Relaxed structures: WN

Biaxial strain was applied to WN in the (0001) plane. Positive strain is tensile. The atoms and the rest of the lattice relaxed, so that the only stress is the imposed one.

WN (P-6m2), relaxed in AM05 (Quantum ESPRESSO):
{"group": "P-6m2", "cell": {"a": 2.841, "c": 2.875}, "sites": [["N", "1a", 0, 0, 0], ["W", "1f", "2/3", "1/3", 0.5]]}

WN (P-6m2), -0.75% biaxial strain in the (0001) plane, relaxed in PBEsol (VASP):
{"group": "P-6m2", "cell": {"a": 2.826, "c": 2.896}, "sites": [["N", "1a", 0, 0, 0], ["W", "1f", "2/3", "1/3", 0.5]]}

WN (P-6m2), -0.75% biaxial strain in the (0001) plane, relaxed in AM05 (Quantum ESPRESSO):
{"group": "P-6m2", "cell": {"a": 2.82, "c": 2.893}, "sites": [["N", "1a", 0, 0, 0], ["W", "1f", "2/3", "1/3", 0.5]]}

WN (P-6m2), -0.75% biaxial strain in the (0001) plane, relaxed in r2SCAN (VASP):
{"group": "P-6m2", "cell": {"a": 2.839, "c": 2.915}, "sites": [["N", "1a", 0, 0, 0], ["W", "1f", "2/3", "1/3", 0.5]]}

WN (P-6m2), -0.75% biaxial strain in the (0001) plane, relaxed in LDA (SIESTA):
{"group": "P-6m2", "cell": {"a": 2.814, "c": 2.877}, "sites": [["N", "1a", 0, 0, 0], ["W", "1f", "2/3", "1/3", 0.5]]}

WN (P-6m2), -1.5% biaxial strain in the (0001) plane, relaxed in AM05 (Quantum ESPRESSO):
{"group": "P-6m2", "cell": {"a": 2.799, "c": 2.911}, "sites": [["N", "1a", 0, 0, 0], ["W", "1f", "2/3", "1/3", 0.5]]}

WN (P-6m2), -1.5% biaxial strain in the (0001) plane, relaxed in r2SCAN (VASP):
{"group": "P-6m2", "cell": {"a": 2.817, "c": 2.931}, "sites": [["N", "1a", 0, 0, 0], ["W", "1f", "2/3", "1/3", 0.5]]}

WN (P-6m2), -1.5% biaxial strain in the (0001) plane, relaxed in LDA (SIESTA):
{"group": "P-6m2", "cell": {"a": 2.793, "c": 2.896}, "sites": [["N", "1a", 0, 0, 0], ["W", "1f", "2/3", "1/3", 0.5]]}

WN (P-6m2), -2.25% biaxial strain in the (0001) plane, relaxed in PBEsol (VASP):
{"group": "P-6m2", "cell": {"a": 2.783, "c": 2.929}, "sites": [["N", "1a", 0, 0, 0], ["W", "1f", "2/3", "1/3", 0.5]]}

WN (P-6m2), -2.25% biaxial strain in the (0001) plane, relaxed in AM05 (Quantum ESPRESSO):
{"group": "P-6m2", "cell": {"a": 2.777, "c": 2.926}, "sites": [["N", "1a", 0, 0, 0], ["W", "1f", "2/3", "1/3", 0.5]]}

WN (P-6m2), -2.25% biaxial strain in the (0001) plane, relaxed in r2SCAN (VASP):
{"group": "P-6m2", "cell": {"a": 2.796, "c": 2.947}, "sites": [["N", "1a", 0, 0, 0], ["W", "1f", "2/3", "1/3", 0.5]]}

WN (P-6m2), -2.25% biaxial strain in the (0001) plane, relaxed in LDA (SIESTA):
{"group": "P-6m2", "cell": {"a": 2.772, "c": 2.91}, "sites": [["N", "1a", 0, 0, 0], ["W", "1f", "2/3", "1/3", 0.5]]}

WN (P-6m2), -2.25% biaxial strain in the (0001) plane, other dimensions held, relaxed in PBEsol (VASP):
{"group": "P-6m2", "cell": {"a": 2.783, "c": 2.878}, "sites": [["N", "1a", 0, 0, 0], ["W", "1f", "2/3", "1/3", 0.5]]}

WN (P-6m2), -2.25% biaxial strain in the (0001) plane, other dimensions held, relaxed in AM05 (Quantum ESPRESSO):
{"group": "P-6m2", "cell": {"a": 2.777, "c": 2.875}, "sites": [["N", "1a", 0, 0, 0], ["W", "1f", "2/3", "1/3", 0.5]]}

WN (P-6m2), -2.25% biaxial strain in the (0001) plane, other dimensions held, relaxed in r2SCAN (VASP):
{"group": "P-6m2", "cell": {"a": 2.796, "c": 2.894}, "sites": [["N", "1a", 0, 0, 0], ["W", "1f", "2/3", "1/3", 0.5]]}

WN (P-6m2), -2.25% biaxial strain in the (0001) plane, other dimensions held, relaxed in LDA (SIESTA):
{"group": "P-6m2", "cell": {"a": 2.772, "c": 2.859}, "sites": [["N", "1a", 0, 0, 0], ["W", "1f", "2/3", "1/3", 0.5]]}
